Computed properties of CoPtPdNi (Pmmm)

This crystal was built from FePtPdNi (Pmmm; itself made from Ni3Fe by substitution) by replacing Fe by Co.

How was it computed?
The geometry is from PBE (420 eV cutoff) under symmetry constraints. Single-point runs followed with r2SCAN+rVV10. Values from the machine-learned potential MACE-MPA-0 follow a separate relaxation.

Computing times, on virtual CPUs of a shared Intel Xeon (Granite Rapids) server
Method | k-points | One run
PBE | 10×10×10 | 65 s on 4 CPUs
r2SCAN+rVV10 | 10×10×10 | 2.2 min on 4 CPUs
MACE-MPA-0 | n/a | under 1 s on 1 CPU
One run is the wall time to compute the 4-atom cell from scratch, at fixed geometry with those k-points, plus any analysis of its bands, orbitals and charges, which differs between methods.

Bulk CoPtPdNi (CoPtPdNi) was computed with parallel spins. At its relaxed geometry under PBE, the lower of two antiparallel starts ends about 30 meV per magnetic atom higher, and no other order was tried.

Where are the atoms?
The crystal is orthorhombic (Pmmm). Its primitive cell in JSON:
{"lattice_angstrom": [[3.8192, 0.0, 0.0], [0.0, 3.6365, 0.0], [0.0, 0.0, 3.8577]], "species": ["Co", "Ni", "Pd", "Pt"], "fractional": [[0.0, 0.0, 0.0], [0.5, 0.0, 0.5], [0.0, 0.5, 0.5], [0.5, 0.5, 0.0]]}

What is known of its stability?
At 0 K, MACE-MPA-0 finds no imaginary vibration in a supercell of 32 atoms.

What does the calculation predict?
Property | Method and value
Formation energy (eV/atom) | PBE gives −0.016, MACE-MPA-0 gives −0.015
Spin moment per atom (μB) | PBE gives 0.89, r2SCAN+rVV10 gives 0.97
Volume per atom (Å³) | PBE gives 13.39, MACE-MPA-0 gives 13.44
Bulk modulus (GPa) | MACE-MPA-0 gives 202

It has no band gap in PBE, and the states at the Fermi level are mainly Co d and Ni d.